Relaxed structures: AgGaCl3Br

A uniaxial stress strained AgGaCl3Br along [100]. Positive strain is tensile. Indices refer to the conventional cell of the ordered crystal (P1). On the tetragonal axes of the simpler crystal in which Cl and Br aren't told apart, [100] is of the type <100>. The atoms and the rest of the lattice relaxed, so that the only stress is the imposed one.

AgGaCl3Br (P1), relaxed in HSE06 (our DFT code) (doubtful: two programs disagree under PBEsol):
6
Lattice="0.1067 0.0286 -6.2421 -6.1597 -0.0112 0.0016 2.9794 5.2379 3.0077" pbc="T T T"
Cl -4.198 1.356 -4.962
Ag 3.056 5.226 -3.187
Br 1.599 3.865 -1.379
Cl -1.793 1.392 -1.319
Ga -3.102 2.602 -0.043
Cl -1.845 3.902 1.202

AgGaCl3Br (P1), relaxed in LDA (VASP):
6
Lattice="0.1296 0.0251 -5.4504 -5.4727 -0.0045 0.0357 2.6245 5.1458 2.6115" pbc="T T T"
Cl -3.743 1.343 -4.056
Ag 2.733 5.156 -2.84
Cl -1.592 1.342 -1.396
Br 1.191 3.83 -1.245
Ga -2.756 2.555 -0.011
Cl -1.382 3.804 1.133

AgGaCl3Br (P1), relaxed in HISS (our DFT code):
6
Lattice="0.1067 0.0287 -6.2185 -6.1376 -0.0075 0.0019 2.9654 5.1914 2.9959" pbc="T T T"
Cl -4.169 1.344 -4.938
Ag 3.044 5.183 -3.177
Br 1.589 3.829 -1.362
Cl -1.801 1.378 -1.314
Ga -3.093 2.582 -0.043
Cl -1.84 3.876 1.183

AgGaCl3Br (P1), -2% uniaxial strain along [100], relaxed in HSE06 (our DFT code) (doubtful: two programs disagree under PBEsol):
6
Lattice="0.106 0.0374 -6.2307 -6.0448 -0.0201 0.0029 2.933 5.2977 2.9942" pbc="T T T"
Cl -4.136 1.404 -4.944
Ag -3.03 5.248 -3.187
Br 1.555 3.918 -1.381
Cl -1.751 1.407 -1.326
Ga -3.04 2.632 -0.046
Cl -1.773 3.928 1.193

AgGaCl3Br (P1), -2% uniaxial strain along [100], relaxed in PBEsol (our DFT code) (doubtful: two programs disagree under PBEsol):
6
Lattice="0.1156 0.0374 -5.8645 -5.7289 -0.0166 0.0161 2.7698 5.2176 2.811" pbc="T T T"
Cl -3.928 1.368 -4.526
Ag -2.869 5.188 -3.012
Cl -1.649 1.362 -1.369
Br 1.364 3.889 -1.322
Ga -2.881 2.592 -0.034
Cl -1.56 3.871 1.168

AgGaCl3Br (P1), -2% uniaxial strain along [100], relaxed in r2SCAN (our DFT code) (doubtful: two programs disagree under PBEsol):
6
Lattice="0.1635 0.0343 -5.8653 -5.7653 -0.0086 0.0625 2.7573 5.282 2.7915" pbc="T T T"
Cl -3.892 1.422 -4.477
Ag -2.861 5.242 -2.994
Cl -1.701 1.395 -1.36
Br 1.366 3.923 -1.322
Ga -2.903 2.628 -0.007
Cl -1.559 3.905 1.169

AgGaCl3Br (P1), -2% uniaxial strain along [100], relaxed in HISS (our DFT code):
6
Lattice="0.1075 0.0361 -6.1966 -6.0252 -0.0176 0.0047 2.9205 5.258 2.9777" pbc="T T T"
Cl -4.107 1.391 -4.911
Ag -3.02 5.217 -3.17
Br 1.546 3.885 -1.362
Cl -1.759 1.396 -1.321
Ga -3.032 2.613 -0.044
Cl -1.768 3.902 1.177

AgGaCl3Br (P1), -1% uniaxial strain along [100], relaxed in HSE06 (our DFT code) (doubtful: two programs disagree under PBEsol):
6
Lattice="0.1095 0.0359 -6.2219 -6.1066 -0.0226 0.0051 2.9629 5.2763 2.9903" pbc="T T T"
Cl -4.171 1.389 -4.938
Ag -3.056 5.239 -3.182
Br 1.588 3.906 -1.381
Cl -1.779 1.392 -1.322
Ga -3.071 2.616 -0.044
Cl -1.802 3.906 1.2

AgGaCl3Br (P1), -1% uniaxial strain along [100], relaxed in PBEsol (our DFT code) (doubtful: two programs disagree under PBEsol):
6
Lattice="0.1068 0.0328 -5.8675 -5.7873 -0.0105 0.0072 2.7969 5.184 2.8205" pbc="T T T"
Cl -3.968 1.344 -4.535
Ag 2.875 5.183 -3.02
Cl -1.671 1.354 -1.369
Br 1.382 3.857 -1.317
Ga -2.913 2.576 -0.037
Cl -1.595 3.858 1.164

AgGaCl3Br (P1), -1% uniaxial strain along [100], relaxed in r2SCAN (our DFT code) (doubtful: two programs disagree under PBEsol):
6
Lattice="0.1465 0.0294 -5.8599 -5.824 -0.001 0.0458 2.7872 5.2472 2.8011" pbc="T T T"
Cl -3.937 1.395 -4.48
Ag -2.912 5.234 -2.995
Cl -1.724 1.386 -1.365
Br 1.381 3.886 -1.311
Ga -2.935 2.613 -0.014
Cl -1.594 3.893 1.161

AgGaCl3Br (P1), -1% uniaxial strain along [100], relaxed in HISS (our DFT code):
6
Lattice="0.106 0.0328 -6.1971 -6.0868 -0.0165 0.002 2.9496 5.2308 2.9822" pbc="T T T"
Cl -4.143 1.369 -4.916
Ag -3.055 5.205 -3.17
Br 1.574 3.864 -1.36
Cl -1.784 1.384 -1.318
Ga -3.064 2.597 -0.044
Cl -1.802 3.884 1.18

AgGaCl3Br (P1), +1% uniaxial strain along [100], relaxed in HSE06 (our DFT code) (doubtful: two programs disagree under PBEsol):
6
Lattice="0.1082 0.016 -6.1968 -6.2303 0.001 0.0016 3.0023 5.2217 2.9962" pbc="T T T"
Cl -4.227 1.319 -4.918
Ag 3.07 5.234 -3.154
Br 1.618 3.834 -1.368
Cl -1.817 1.403 -1.317
Ga -3.141 2.594 -0.037
Cl -1.895 3.897 1.213

AgGaCl3Br (P1), +1% uniaxial strain along [100], relaxed in PBEsol (our DFT code) (doubtful: two programs disagree under PBEsol):
6
Lattice="0.0964 0.0258 -5.8758 -5.9045 0.0035 -0.0047 2.8467 5.1195 2.8359" pbc="T T T"
Cl -4.04 1.298 -4.554
Ag 2.906 5.144 -3.006
Cl -1.709 1.341 -1.364
Br 1.419 3.79 -1.314
Ga -2.977 2.549 -0.041
Cl -1.672 3.841 1.161

AgGaCl3Br (P1), +1% uniaxial strain along [100], relaxed in r2SCAN (our DFT code) (doubtful: two programs disagree under PBEsol):
6
Lattice="0.1206 0.0231 -5.864 -5.9418 0.0169 0.019 2.8416 5.1671 2.821" pbc="T T T"
Ag 0.087 0.026 -5.839
Cl -4.019 1.343 -4.5
Cl -1.768 1.367 -1.372
Br 1.411 3.805 -1.298
Ga -3.001 2.58 -0.026
Cl -1.669 3.871 1.146

AgGaCl3Br (P1), +1% uniaxial strain along [100], relaxed in HISS (our DFT code):
6
Lattice="0.1038 0.0224 -6.2308 -6.21 0.0042 -0.0024 2.9917 5.1479 3.0089" pbc="T T T"
Cl -4.206 1.31 -4.955
Ag 3.06 5.154 -3.172
Br 1.609 3.781 -1.363
Cl -1.824 1.374 -1.309
Ga -3.134 2.565 -0.043
Cl -1.894 3.869 1.184

AgGaCl3Br (P1), +2% uniaxial strain along [100], relaxed in HSE06 (our DFT code) (doubtful: two programs disagree under PBEsol):
6
Lattice="0.1089 0.0182 -6.2726 -6.2919 0.0091 0.0007 3.0251 5.158 3.0316" pbc="T T T"
Cl -4.263 1.297 -4.998
Ag 3.094 5.166 -3.185
Br 1.642 3.785 -1.385
Cl -1.835 1.383 -1.305
Ga -3.176 2.57 -0.04
Cl -1.944 3.887 1.209

AgGaCl3Br (P1), +2% uniaxial strain along [100], relaxed in PBEsol (our DFT code) (doubtful: two programs disagree under PBEsol):
6
Lattice="0.0948 0.0211 -5.888 -5.9629 0.0102 -0.0073 2.8704 5.0832 2.8469" pbc="T T T"
Ag 0.054 0.034 -5.852
Cl -4.073 1.272 -4.57
Cl -1.729 1.333 -1.361
Br 1.439 3.757 -1.314
Ga -3.009 2.532 -0.041
Cl -1.711 3.828 1.163

AgGaCl3Br (P1), +2% uniaxial strain along [100], relaxed in r2SCAN (our DFT code) (doubtful: two programs disagree under PBEsol):
6
Lattice="0.1093 0.015 -5.8627 -6.0006 0.0228 0.0066 2.871 5.1339 2.8332" pbc="T T T"
Ag 0.074 0.044 -5.841
Cl -4.063 1.311 -4.505
Cl -1.793 1.355 -1.374
Br 1.432 3.774 -1.287
Ga -3.032 2.562 -0.028
Cl -1.702 3.851 1.146

AgGaCl3Br (P1), +2% uniaxial strain along [100], relaxed in LDA (VASP) (doubtful: it relaxed to a cell whose proportions differ from the given one's by over 8%):
6
Lattice="0.1044 0.0132 -5.4229 -5.5825 0.015 0.0077 2.675 5.0835 2.6212" pbc="T T T"
Cl -3.819 1.289 -4.044
Cl -1.632 1.332 -1.402
Br 1.213 3.758 -1.221
Ag -0.032 0.029 0.005
Ga -2.817 2.532 -0.021
Cl -1.449 3.792 1.115

AgGaCl3Br (P1), +2% uniaxial strain along [100], relaxed in HISS (our DFT code):
6
Lattice="0.1052 0.0185 -6.2492 -6.2714 0.0138 -0.0027 3.0129 5.1058 3.0216" pbc="T T T"
Cl -4.239 1.283 -4.976
Ag 3.079 5.12 -3.176
Br 1.632 3.745 -1.366
Cl -1.845 1.366 -1.303
Ga -3.169 2.548 -0.041
Cl -1.939 3.858 1.189

AgGaCl3Br (P1), +2% uniaxial strain along [100], other dimensions held, relaxed in HSE06 (our DFT code) (doubtful: two programs disagree under PBEsol):
6
Lattice="0.1068 0.031 -6.2608 -6.292 -0.0075 -0.0006 3.041 5.2198 3.0157" pbc="T T T"
Cl -4.274 1.335 -5.003
Ag 3.11 5.241 -3.188
Br 1.666 3.84 -1.395
Cl -1.831 1.393 -1.304
Ga -3.17 2.591 -0.047
Cl -1.936 3.899 1.211

AgGaCl3Br (P1), +2% uniaxial strain along [100], other dimensions held, relaxed in PBEsol (our DFT code) (doubtful: two programs disagree under PBEsol):
6
Lattice="0.1026 0.0294 -5.8708 -5.9629 -0.0009 0.0005 2.8762 5.1508 2.828" pbc="T T T"
Ag 0.062 0.043 -5.832
Cl -4.071 1.302 -4.564
Cl -1.721 1.353 -1.352
Br 1.457 3.809 -1.326
Ga -3.005 2.559 -0.041
Cl -1.712 3.854 1.17

AgGaCl3Br (P1), +2% uniaxial strain along [100], other dimensions held, relaxed in r2SCAN (our DFT code) (doubtful: two programs disagree under PBEsol):
6
Lattice="0.1318 0.0251 -5.856 -6.0007 0.0077 0.0295 2.8732 5.2115 2.8106" pbc="T T T"
Ag 0.096 0.042 -5.824
Cl -4.042 1.345 -4.504
Cl -1.778 1.381 -1.357
Br 1.452 3.834 -1.311
Ga -3.027 2.592 -0.022
Cl -1.708 3.888 1.159

AgGaCl3Br (P1), +2% uniaxial strain along [100], other dimensions held, relaxed in HISS (our DFT code):
6
Lattice="0.1046 0.0312 -6.2324 -6.2715 -0.0021 -0.0024 3.0275 5.1713 3.0025" pbc="T T T"
Ag 0.07 0.031 -6.177
Cl -4.248 1.323 -4.974
Br 1.655 3.798 -1.379
Cl -1.84 1.377 -1.299
Ga -3.163 2.571 -0.048
Cl -1.932 3.875 1.189
